Relaxed structures: LaCu10In

One point defect at a time was put into LaCu10In: Cu vacancy (site 1 of 5); Cu vacancy (site 2 of 5); Cu vacancy (site 3 of 5). The perfect cell has 24 atoms. Its lattice was held, and the atoms relaxed.

A neutral Cu vacancy (site 1 of 5) in LaCu10In (Pmmm), 24-atom cell, relaxed in r2SCAN:
{"group": "Fmmm", "cell": {"a": 8.185, "b": 9.948, "c": 17.272}, "sites": [["Cu", "4a", 0, 0, 0], ["Cu", "8c", 0, 0.25, 0.25], ["Cu", "16j", 0.25, 0.25, 0.1546], ["Cu", "16m", 0, 0.1236, 0.3805], ["Cu", "16m", 0, 0.1253, 0.1219], ["Cu", "16n", 0.2444, 0, 0.4256], ["In", "8e", 0.25, 0.25, 0], ["La", "8d", 0.25, 0, 0.25]]}

A neutral Cu vacancy (site 1 of 5) in LaCu10In (Pmmm), 24-atom cell, relaxed in PBEsol:
{"group": "Fmmm", "cell": {"a": 8.134, "b": 9.892, "c": 17.137}, "sites": [["Cu", "4a", 0, 0, 0], ["Cu", "8c", 0, 0.25, 0.25], ["Cu", "16j", 0.25, 0.25, 0.1559], ["Cu", "16m", 0, 0.1238, 0.3808], ["Cu", "16m", 0, 0.1251, 0.1222], ["Cu", "16n", 0.2445, 0, 0.4252], ["In", "8e", 0.25, 0.25, 0], ["La", "8d", 0.25, 0, 0.25]]}

A neutral Cu vacancy (site 1 of 5) in LaCu10In (Pmmm), 24-atom cell, relaxed in r2SCAN+SOC:
{"group": "Fmmm", "cell": {"a": 8.188, "b": 9.938, "c": 17.265}, "sites": [["Cu", "4a", 0, 0, 0], ["Cu", "8c", 0, 0.25, 0.25], ["Cu", "16j", 0.25, 0.25, 0.1546], ["Cu", "16m", 0, 0.1236, 0.3805], ["Cu", "16m", 0, 0.1253, 0.1219], ["Cu", "16n", 0.2444, 0, 0.4256], ["In", "8e", 0.25, 0.25, 0], ["La", "8d", 0.25, 0, 0.25]]}

A neutral Cu vacancy (site 2 of 5) in LaCu10In (Pmmm), 24-atom cell, relaxed in r2SCAN:
{"group": "Fmmm", "cell": {"a": 8.185, "b": 9.948, "c": 17.272}, "sites": [["Cu", "4a", 0, 0, 0], ["Cu", "8c", 0, 0.25, 0.25], ["Cu", "16j", 0.25, 0.25, 0.1734], ["Cu", "16m", 0, 0.1225, 0.3718], ["Cu", "16m", 0, 0.1273, 0.1258], ["Cu", "16n", 0.249, 0, 0.0962], ["In", "8d", 0.25, 0, 0.25], ["La", "8e", 0.25, 0.25, 0]]}

A neutral Cu vacancy (site 2 of 5) in LaCu10In (Pmmm), 24-atom cell, relaxed in PBEsol:
{"group": "Fmmm", "cell": {"a": 8.134, "b": 9.892, "c": 17.137}, "sites": [["Cu", "4a", 0, 0, 0], ["Cu", "8c", 0, 0.25, 0.25], ["Cu", "16j", 0.25, 0.25, 0.1728], ["Cu", "16m", 0, 0.1228, 0.373], ["Cu", "16m", 0, 0.1269, 0.1257], ["Cu", "16n", 0.2495, 0, 0.0944], ["In", "8d", 0.25, 0, 0.25], ["La", "8e", 0.25, 0.25, 0]]}

A neutral Cu vacancy (site 2 of 5) in LaCu10In (Pmmm), 24-atom cell, relaxed in r2SCAN+SOC:
{"group": "Fmmm", "cell": {"a": 8.188, "b": 9.938, "c": 17.265}, "sites": [["Cu", "4a", 0, 0, 0], ["Cu", "8c", 0, 0.25, 0.25], ["Cu", "16j", 0.25, 0.25, 0.1734], ["Cu", "16m", 0, 0.1225, 0.3719], ["Cu", "16m", 0, 0.1273, 0.1258], ["Cu", "16n", 0.249, 0, 0.0962], ["In", "8d", 0.25, 0, 0.25], ["La", "8e", 0.25, 0.25, 0]]}

A neutral Cu vacancy (site 3 of 5) in LaCu10In (Pmmm), 24-atom cell, relaxed in r2SCAN:
{"group": "Fmm2", "cell": {"a": 8.185, "b": 9.948, "c": 17.272}, "sites": [["Cu", "4a", 0, 0, 0.1735], ["Cu", "4a", 0, 0, 0.3236], ["Cu", "4a", 0, 0, 0.6714], ["Cu", "8b", 0.25, 0.25, 0.5], ["Cu", "8c", 0, 0.2466, 0.0952], ["Cu", "8c", 0, 0.2471, 0.4078], ["Cu", "8d", 0.2416, 0, 0.7514], ["Cu", "16e", 0.2496, 0.1257, 0.3712], ["Cu", "16e", 0.2499, 0.1247, 0.6277], ["In", "8c", 0, 0.2358, 0.7533], ["La", "4a", 0, 0, 0.5007], ["La", "4a", 0, 0, 0.9929]]}

A neutral Cu vacancy (site 3 of 5) in LaCu10In (Pmmm), 24-atom cell, relaxed in PBEsol:
{"group": "Fmm2", "cell": {"a": 8.134, "b": 9.892, "c": 17.137}, "sites": [["Cu", "4a", 0, 0, 0.1733], ["Cu", "4a", 0, 0, 0.3242], ["Cu", "4a", 0, 0, 0.6702], ["Cu", "8b", 0.25, 0.25, 0], ["Cu", "8c", 0, 0.2467, 0.4088], ["Cu", "8c", 0, 0.2471, 0.094], ["Cu", "8d", 0.2408, 0, 0.7515], ["Cu", "16e", 0.2493, 0.1254, 0.8717], ["Cu", "16e", 0.2498, 0.1246, 0.1274], ["In", "8c", 0, 0.2359, 0.7534], ["La", "4a", 0, 0, 0.5003], ["La", "4a", 0, 0, 0.9933]]}

A neutral Cu vacancy (site 3 of 5) in LaCu10In (Pmmm), 24-atom cell, relaxed in r2SCAN+SOC:
{"group": "Fmm2", "cell": {"a": 8.188, "b": 9.938, "c": 17.265}, "sites": [["Cu", "4a", 0, 0, 0.1735], ["Cu", "4a", 0, 0, 0.3236], ["Cu", "4a", 0, 0, 0.6714], ["Cu", "8b", 0.25, 0.25, 0.5], ["Cu", "8c", 0, 0.2466, 0.0952], ["Cu", "8c", 0, 0.2471, 0.4077], ["Cu", "8d", 0.2416, 0, 0.7514], ["Cu", "16e", 0.2496, 0.1257, 0.3712], ["Cu", "16e", 0.2499, 0.1247, 0.6277], ["In", "8c", 0, 0.2358, 0.7533], ["La", "4a", 0, 0, 0.5007], ["La", "4a", 0, 0, 0.9928]]}
